Trigonal VSn4Te10 from first principles

VSn4Te10 was derived from VSn4Se10 (P-3m1; itself made from SnSe2 by substitution) by replacing Se by Te.

Method
We optimised the atoms and lattice with plane-wave rVV10 in our DFT code, keeping the symmetry. For comparison we relaxed it with r2SCAN+D3(BJ) (our DFT code).

Computing times, on virtual CPUs of a shared AMD EPYC server
Method | k-points | One run
rVV10 (our DFT code) | 9×9×1 | 46 s on 2 CPUs
r2SCAN+D3(BJ) (our DFT code) | 9×9×1 | 62 s on 2 CPUs
HSEsol (our DFT code) | 5×5×1 | 55 s on 8 CPUs
PBEsol+DMFT (w2dynamics) | 10×10×1 | not given
One run is the wall time to compute the 15-atom cell from scratch, at fixed geometry with those k-points, plus any analysis of its bands, orbitals and charges, which differs between methods. DMFT's k-points and times are for primitive cells, which can have fewer atoms, and one run covers its bands and all the iterations of its loop.

A machine-learned potential finds that this structure, once disturbed, distorts and gains at least 6 meV per atom. The density of states is a broadened average over interpolated bands, and can be 20% or more from the value at the Fermi level itself. The spins were started parallel, and another order may lie lower. The geometry comes from the rVV10 functional, which tends to make lattice constants too large, by up to about 3%.

Structure
The crystal is trigonal (P-3m1). Its primitive cell in extended XYZ format, in Å:
15
Lattice="4.2801 0 0 -2.1401 3.7067 0 0 0 29.9775" pbc="T T T"
V 0 0 14.989
Te 2.14 1.236 1.163
Te 0 2.471 28.815
Te 2.14 1.236 7.176
Te 0 2.471 4.839
Te 2.14 1.236 13.596
Te 0 2.471 10.801
Te 2.14 1.236 19.176
Te 0 2.471 16.381
Te 2.14 1.236 25.138
Te 0 2.471 22.802
Sn 0 0 26.966
Sn 0 0 3.012
Sn 0 0 9.049
Sn 0 0 20.929

Properties
Property | Method and value
Formation energy (eV/atom) | rVV10 gives −0.100, r2SCAN+D3(BJ) gives −0.181
Spin moment per atom (μB) | rVV10 gives 0.12, r2SCAN+D3(BJ) gives 0.11
Volume per atom (Å³) | rVV10 gives 31.71, r2SCAN+D3(BJ) gives 31.13
Density of states within 0.4 eV of E_F (states/eV per atom) | rVV10 gives 0.78, r2SCAN+D3(BJ) gives 0.51

It has no band gap in rVV10, and the states at the Fermi level are mainly Te p and V d. The hybrid HSE06+D3(BJ) in our DFT code has no result, as its electronic state failed the program's own checks. The hybrid HSE06+D3(BJ) in the program VASP has no result, as it failed a test of convergence. Dynamical mean-field theory (PBEsol+DMFT in w2dynamics; U = 4.9 eV and J = 0.64 eV on V d; a static U of 2 eV on Te p) describes the paramagnet at 600 K. Such results depend on U and J, and some true Mott insulators stay metals. The paramagnet is a metal whose carriers scatter strongly off the large moments of V, so no mass enhancement is given. It has unscreened d moments of up to 2.6 μB.